Relaxed structures: Cd6ZnS7

One point defect at a time was put into Cd6ZnS7: S vacancy (site 6 of 7); Cd vacancy (site 4 of 6); S interstitial. The perfect cell has 28 atoms. Its lattice was held, and the atoms relaxed.

Cd6ZnS7 (P1), relaxed in PBEsol (VASP):
28
Lattice="0 -8.1297 0 8.8974 -2.0324 -0.0023 -3.7487 4.0648 9.2593" pbc="T T T"
S 7.345 -8.131 0.249
S 7.345 -4.066 0.249
Cd 3.303 -6.096 1.23
Cd 3.303 -2.031 1.23
S 1.857 -4.064 1.601
S 1.857 0.001 1.601
Cd 6.504 -8.131 2.633
Cd 6.504 -4.066 2.633
S 5.076 -6.098 3.024
S 5.076 -2.033 3.024
Cd 0.987 -4.063 3.967
Cd 0.987 0.002 3.967
S -0.465 -6.096 4.252
S -0.465 -2.031 4.252
Cd 4.192 -6.098 5.385
Cd 4.192 -2.033 5.385
S 2.748 -4.065 5.777
S 2.748 -0.001 5.777
Cd -1.301 -2.031 6.627
Cd -1.301 2.034 6.627
S -2.749 -4.064 6.971
S -2.749 0.001 6.971
Zn 1.874 -4.065 7.938
Zn 1.874 -0.001 7.938
S 0.669 -2.033 8.218
S 0.669 2.032 8.218
Cd 5.066 -2.034 9.242
Cd 5.066 2.031 9.242

A neutral S vacancy (site 6 of 7) in Cd6ZnS7 (P1), 28-atom cell, relaxed in PBEsol (VASP):
27
Lattice="0 -8.1297 0 8.8974 -2.0324 -0.0023 -3.7487 4.0648 9.2593" pbc="T T T"
S 7.376 -4.044 0.227
S 7.486 -8.309 0.272
Cd 0.331 -0.156 0.352
Cd 3.55 -5.674 1.207
Cd 2.848 -1.602 1.359
S 1.798 -3.991 1.609
Cd 6.499 -8.184 2.603
Cd 6.442 -4.002 2.6
S 4.893 -1.992 2.936
S 5.095 -6.119 3.098
Cd 1.089 -0.128 3.453
Cd 0.921 -4.134 3.999
S -0.41 -6.264 4.177
S -0.485 -2.036 4.204
Cd 4.143 -2.004 5.366
Cd 4.192 -6.132 5.521
S 2.625 0.012 5.656
S 2.724 -4.082 5.804
Cd -1.3 -2.059 6.61
Cd -1.24 1.979 6.583
S -2.769 -0.024 6.937
S -2.705 -4.12 7.1
Zn 1.87 0.072 7.903
Zn 1.932 -4.181 8.006
S 0.723 -2.054 8.21
S 0.564 2.054 8.372
Cd 5.004 -2.09 9.209

A neutral Cd vacancy (site 4 of 6) in Cd6ZnS7 (P1), 28-atom cell, relaxed in PBEsol (VASP):
27
Lattice="0 -8.1297 0 8.8974 -2.0324 -0.0023 -3.7487 4.0648 9.2593" pbc="T T T"
Cd -0.006 -4.071 0.058
Cd -0.015 0.006 0.051
S 7.363 -8.13 0.255
S 7.375 -4.065 0.261
Cd 3.245 -2.032 1.264
S 1.949 -4.153 1.607
S 1.941 0.087 1.596
Cd 6.431 -8.04 2.629
Cd 6.437 -4.147 2.633
S 4.903 -6.09 2.902
S 5.091 -2.031 3.021
Cd 0.998 -4.067 3.904
Cd 0.976 -0.006 3.886
S -0.495 -6.092 4.245
S -0.491 -2.045 4.258
Cd 4.221 -6.099 5.3
Cd 4.178 -2.028 5.381
S 2.738 -4.075 5.769
S 2.727 0.014 5.758
Cd -1.291 2.033 6.646
Cd -1.245 -2.035 6.696
S -2.762 -4.059 6.965
S -2.753 -0.008 6.978
Zn 1.866 -0.047 7.948
Zn 1.859 -4.018 7.953
S 0.683 2.032 8.242
S 0.684 -2.032 8.277

A neutral S interstitial in Cd6ZnS7 (P1), 28-atom cell, relaxed in PBEsol (VASP):
29
Lattice="0 -8.1297 0 8.8974 -2.0324 -0.0023 -3.7487 4.0648 9.2593" pbc="T T T"
S 7.378 -8.265 0.093
Cd 0.037 -4.279 0.068
S 7.548 -4.262 0.266
Cd 3.419 -6.333 1.139
Cd 3.19 -2.336 1.647
S 1.911 -0.18 1.587
S 1.877 -4.412 1.718
Cd 6.509 -8.26 2.436
Cd 6.547 -4.139 2.577
S 5.161 -6.202 2.934
S 5.184 -2.116 3.169
Cd 1.022 -0.099 3.934
Cd 0.913 -4.209 4.028
S -0.5 -6.25 4.12
S -0.432 -2.121 4.211
Cd 4.195 -6.069 5.246
Cd 4.296 -1.981 5.478
S 2.83 -4.013 5.624
S 2.793 0.022 5.734
Cd -1.495 2.003 6.379
Cd -1.265 -2.073 6.56
S 6.084 -6.061 6.862
S -2.673 -0.059 7.048
Zn 1.993 -3.841 7.733
Zn 2.101 -0.17 7.903
S 0.152 -5.187 8.012
S 0.707 -1.96 8.133
S 1.205 1.536 9.088
Cd 5.142 1.891 9.181
